Relaxed structures: B4PAs2Sb

In B4PAs2Sb, every B atom was replaced by Al, Ga or In. Each began in the structure of B4PAs2Sb, and the atoms and the lattice relaxed within its symmetry.

B4PAs2Sb (R3m), relaxed in LDA (VASP):
{"group": "R3m", "cell": {"a": 3.398, "c": 33.394}, "sites": [["As", "3a", 0, 0, 0.2486], ["As", "3a", 0, 0, 0.9972], ["B", "3a", 0, 0, 0.1867], ["B", "3a", 0, 0, 0.4446], ["B", "3a", 0, 0, 0.6839], ["B", "3a", 0, 0, 0.9355], ["P", "3a", 0, 0, 0.5019], ["Sb", "3a", 0, 0, 0.7516]]}

B4PAs2Sb (R3m), relaxed in MS0 (VASP):
{"group": "R3m", "cell": {"a": 3.425, "c": 33.692}, "sites": [["As", "3a", 0, 0, 0.2486], ["As", "3a", 0, 0, 0.9972], ["B", "3a", 0, 0, 0.1866], ["B", "3a", 0, 0, 0.4447], ["B", "3a", 0, 0, 0.6839], ["B", "3a", 0, 0, 0.9355], ["P", "3a", 0, 0, 0.5017], ["Sb", "3a", 0, 0, 0.7517]]}

B4PAs2Sb (R3m), relaxed in HISS+SOC (our DFT code):
{"group": "R3m", "cell": {"a": 3.401, "c": 33.405}, "sites": [["As", "3a", 0, 0, 0.0027], ["As", "3a", 0, 0, 0.7513], ["B", "3a", 0, 0, 0.0644], ["B", "3a", 0, 0, 0.3158], ["B", "3a", 0, 0, 0.5559], ["B", "3a", 0, 0, 0.8133], ["P", "3a", 0, 0, 0.4983], ["Sb", "3a", 0, 0, 0.2483]]}

Al4PAs2Sb (R3m), relaxed in r2SCAN+D4 (our DFT code):
{"group": "R3m", "cell": {"a": 4.05, "c": 39.815}, "sites": [["Al", "3a", 0, 0, 0.0644], ["Al", "3a", 0, 0, 0.3161], ["Al", "3a", 0, 0, 0.5564], ["Al", "3a", 0, 0, 0.8127], ["As", "3a", 0, 0, 0.0027], ["As", "3a", 0, 0, 0.751], ["P", "3a", 0, 0, 0.4969], ["Sb", "3a", 0, 0, 0.2497]]}

Al4PAs2Sb (R3m), relaxed in MS0 (VASP):
{"group": "R3m", "cell": {"a": 4.074, "c": 40.078}, "sites": [["Al", "3a", 0, 0, 0.1872], ["Al", "3a", 0, 0, 0.4437], ["Al", "3a", 0, 0, 0.684], ["Al", "3a", 0, 0, 0.9356], ["As", "3a", 0, 0, 0.2489], ["As", "3a", 0, 0, 0.9973], ["P", "3a", 0, 0, 0.5029], ["Sb", "3a", 0, 0, 0.7504]]}

Al4PAs2Sb (R3m), relaxed in HSE06 (our DFT code):
{"group": "R3m", "cell": {"a": 4.063, "c": 39.941}, "sites": [["Al", "3a", 0, 0, 0.0644], ["Al", "3a", 0, 0, 0.316], ["Al", "3a", 0, 0, 0.5564], ["Al", "3a", 0, 0, 0.8128], ["As", "3a", 0, 0, 0.0027], ["As", "3a", 0, 0, 0.7511], ["P", "3a", 0, 0, 0.497], ["Sb", "3a", 0, 0, 0.2496]]}

Al4PAs2Sb (R3m), relaxed in HISS+SOC (our DFT code):
{"group": "R3m", "cell": {"a": 4.046, "c": 39.805}, "sites": [["Al", "3a", 0, 0, 0.1873], ["Al", "3a", 0, 0, 0.4436], ["Al", "3a", 0, 0, 0.6839], ["Al", "3a", 0, 0, 0.9357], ["As", "3a", 0, 0, 0.249], ["As", "3a", 0, 0, 0.9973], ["P", "3a", 0, 0, 0.5029], ["Sb", "3a", 0, 0, 0.7503]]}

Ga4PAs2Sb (R3m), relaxed in r2SCAN+D4 (our DFT code):
{"group": "R3m", "cell": {"a": 4.035, "c": 39.611}, "sites": [["As", "3a", 0, 0, 0.0025], ["As", "3a", 0, 0, 0.7511], ["Ga", "3a", 0, 0, 0.0643], ["Ga", "3a", 0, 0, 0.3157], ["Ga", "3a", 0, 0, 0.5567], ["Ga", "3a", 0, 0, 0.8129], ["P", "3a", 0, 0, 0.4975], ["Sb", "3a", 0, 0, 0.2493]]}

Ga4PAs2Sb (R3m), relaxed in MS0 (VASP):
{"group": "R3m", "cell": {"a": 4.063, "c": 39.881}, "sites": [["As", "3a", 0, 0, 0.249], ["As", "3a", 0, 0, 0.9977], ["Ga", "3a", 0, 0, 0.1871], ["Ga", "3a", 0, 0, 0.4429], ["Ga", "3a", 0, 0, 0.6844], ["Ga", "3a", 0, 0, 0.936], ["P", "3a", 0, 0, 0.5022], ["Sb", "3a", 0, 0, 0.7507]]}

Ga4PAs2Sb (R3m), relaxed in HSE06 (our DFT code):
{"group": "R3m", "cell": {"a": 4.06, "c": 39.867}, "sites": [["As", "3a", 0, 0, 0.0025], ["As", "3a", 0, 0, 0.7511], ["Ga", "3a", 0, 0, 0.0643], ["Ga", "3a", 0, 0, 0.3155], ["Ga", "3a", 0, 0, 0.5568], ["Ga", "3a", 0, 0, 0.813], ["P", "3a", 0, 0, 0.4976], ["Sb", "3a", 0, 0, 0.2492]]}

Ga4PAs2Sb (R3m), relaxed in HISS+SOC (our DFT code):
{"group": "R3m", "cell": {"a": 4.029, "c": 39.605}, "sites": [["As", "3a", 0, 0, 0.0025], ["As", "3a", 0, 0, 0.7511], ["Ga", "3a", 0, 0, 0.0643], ["Ga", "3a", 0, 0, 0.3156], ["Ga", "3a", 0, 0, 0.5568], ["Ga", "3a", 0, 0, 0.8129], ["P", "3a", 0, 0, 0.4976], ["Sb", "3a", 0, 0, 0.2493]]}

In4PAs2Sb (R3m), relaxed in r2SCAN+D4 (our DFT code):
{"group": "R3m", "cell": {"a": 4.347, "c": 42.684}, "sites": [["As", "3a", 0, 0, 0.0024], ["As", "3a", 0, 0, 0.751], ["In", "3a", 0, 0, 0.0643], ["In", "3a", 0, 0, 0.3157], ["In", "3a", 0, 0, 0.5568], ["In", "3a", 0, 0, 0.8129], ["P", "3a", 0, 0, 0.4972], ["Sb", "3a", 0, 0, 0.2497]]}

In4PAs2Sb (R3m), relaxed in MS0 (VASP):
{"group": "R3m", "cell": {"a": 4.362, "c": 42.847}, "sites": [["As", "3a", 0, 0, 0.0023], ["As", "3a", 0, 0, 0.7508], ["In", "3a", 0, 0, 0.0642], ["In", "3a", 0, 0, 0.3157], ["In", "3a", 0, 0, 0.5572], ["In", "3a", 0, 0, 0.8126], ["P", "3a", 0, 0, 0.4974], ["Sb", "3a", 0, 0, 0.2498]]}

In4PAs2Sb (R3m), relaxed in HSE06 (our DFT code):
{"group": "R3m", "cell": {"a": 4.357, "c": 42.837}, "sites": [["As", "3a", 0, 0, 0.0024], ["As", "3a", 0, 0, 0.751], ["In", "3a", 0, 0, 0.0642], ["In", "3a", 0, 0, 0.3155], ["In", "3a", 0, 0, 0.557], ["In", "3a", 0, 0, 0.8129], ["P", "3a", 0, 0, 0.4974], ["Sb", "3a", 0, 0, 0.2496]]}

In4PAs2Sb (R3m), relaxed in HISS+SOC (our DFT code):
{"group": "R3m", "cell": {"a": 4.324, "c": 42.499}, "sites": [["As", "3a", 0, 0, 0.0024], ["As", "3a", 0, 0, 0.751], ["In", "3a", 0, 0, 0.0642], ["In", "3a", 0, 0, 0.3155], ["In", "3a", 0, 0, 0.5571], ["In", "3a", 0, 0, 0.8129], ["P", "3a", 0, 0, 0.4974], ["Sb", "3a", 0, 0, 0.2496]]}
